Relaxed structures: PtPdSe4

One point defect at a time was put into PtPdSe4: Pd-on-Se antisite (next to 2 Pd and 1 Pt); Pt vacancy; H interstitial. The perfect cell has 24 atoms. Its lattice was held, and the atoms relaxed.

PtPdSe4 (P2/m), relaxed in rVV10:
{"group": "P2/m", "cell": {"a": 5.041, "b": 3.829, "c": 6.648, "beta": 90.26}, "sites": [["Pd", "1f", 0, 0.5, 0.5], ["Pt", "1a", 0, 0, 0], ["Se", "2m", 0.2578, 0, 0.3321], ["Se", "2n", 0.2649, 0.5, 0.8384]]}

A neutral Pd-on-Se antisite (next to 2 Pd and 1 Pt) in PtPdSe4 (P2/m), 24-atom cell, relaxed in rVV10:
24
Lattice="-5.0256 0 6.6371 5.0566 0 6.6596 5.0411 7.6589 0.0113" pbc="T T T"
Pt -0.034 0 0.08
Se 1.249 1.858 1.158
Pd -1.688 0 2.232
Se 3.747 3.842 2.236
Pd -0.027 1.915 3.358
Pd 5.014 5.744 3.369
Se 1.241 0 4.42
Se 1.347 3.856 4.472
Se -1.319 1.948 5.555
Se 3.8 1.861 5.572
Se 3.722 5.711 5.566
Pt -0.013 0 6.646
Pt 5.077 3.806 6.67
Pt 0.036 3.853 6.658
Se 1.384 1.867 7.732
Se 6.425 5.792 7.744
Se 1.265 5.801 7.807
Se -1.268 0 8.866
Se 3.763 3.817 8.885
Pd 0.076 1.91 9.956
Pd 5.117 5.749 9.968
Se 1.635 0 10.725
Se 1.363 3.803 11.12
Se 3.815 5.798 12.22

A neutral Pt vacancy in PtPdSe4 (P2/m), 24-atom cell, relaxed in rVV10 (doubtful: the cell, or its vacuum, may be too small for this result):
{"group": "C2/m", "cell": {"a": 10.082, "b": 15.318, "c": 8.325, "beta": 127.0}, "sites": [["Pd", "8j", 0.247, 0.3756, 0.5046], ["Pt", "2a", 0, 0, 0], ["Pt", "4g", 0, 0.2509, 0], ["Se", "4i", 0.0303, 0.5, 0.3734], ["Se", "4i", 0.0325, 0, 0.329], ["Se", "8j", 0.0346, 0.2467, 0.3322], ["Se", "8j", 0.2069, 0.3773, 0.1669], ["Se", "8j", 0.2116, 0.1265, 0.1577]]}

A neutral H interstitial in PtPdSe4 (P2/m), 24-atom cell, relaxed in rVV10:
25
Lattice="-5.0256 0 6.6371 5.0566 0 6.6596 5.0411 7.6589 0.0113" pbc="T T T"
Se 1.247 1.914 1.113
Se 3.698 3.797 2.21
Se 3.73 7.613 2.251
Pd 5.042 5.683 3.348
Pd 0.077 1.755 3.407
Se 1.24 3.806 4.431
Se 6.452 7.477 4.536
Se 3.698 5.752 5.549
Se -1.302 1.845 5.561
Se 3.639 1.925 5.576
Pt -0.031 3.793 6.649
Pt 4.977 0.009 6.66
Pt 4.99 3.833 6.656
Pt 5.067 7.615 6.674
Se 1.345 1.881 7.734
Se 1.247 5.755 7.696
Se 6.384 5.707 7.761
Se 3.496 4.147 8.682
Se -1.324 0.027 8.835
H 3.852 2.797 9.455
Pd -0.015 1.891 9.976
Pd 5 5.755 9.977
Se 1.299 3.757 11.128
Se 6.313 7.636 11.119
Se 3.676 5.738 12.225
